Crystal record: Sr2TiRuS6 (I4/m)

The starting structure is that of SrRuO3 (I4/mcm), with O replaced by S and half of the Ru replaced by Ti in one ordered arrangement.

PBE: plane-wave DFT (GPAW), gave the structure
MACE-MPA-0: machine-learned potential, relaxed for itself
LDA: plane-wave DFT (VASP), at the PBE geometry

Computing times, on virtual CPUs of a shared server
Method | k-points | One run
PBE (GPAW) | 7×7×7 | 91 s on 8 CPUs
LDA (VASP) | 7×7×7 | not given
LAK (VASP) | 7×7×7 | not given
MACE-MPA-0 | n/a | under 1 s on 1 CPU
One run is the wall time to compute the 10-atom cell from scratch, at fixed geometry with those k-points, plus any analysis of its bands, orbitals and charges, which differs between methods.

A machine-learned potential finds that this structure, once disturbed, distorts and gains at least 39 meV per atom. The density of states is a broadened average over interpolated bands, and can be 20% or more from the value at the Fermi level itself. The formation energy's elemental references include the S8 molecule.

The crystal is tetragonal, I4/m (No. 87), with a = 6.141 Å, c = 10.855 Å. Its sites are S 8h (0.350, 0.152, 0), 4e (0, 0, 0.2402); Ti 2b (0, 0, 1/2); Sr 4d (0, 1/2, 1/4); Ru 2a (0, 0, 0).

Band gap (eV): PBE gives 0.04, LDA gives 0.00
Formation energy (eV/atom): PBE gives −1.200, MACE-MPA-0 gives −1.168
Volume per atom (Å³): PBE gives 20.47, MACE-MPA-0 gives 20.80
Bulk modulus (GPa): MACE-MPA-0 gives 83
Density of states at E_F (states/eV per atom): LDA gives 0.24

At 0 K, MACE-MPA-0 finds it unstable, with imaginary vibration at the zone centre (down to 162i cm⁻¹).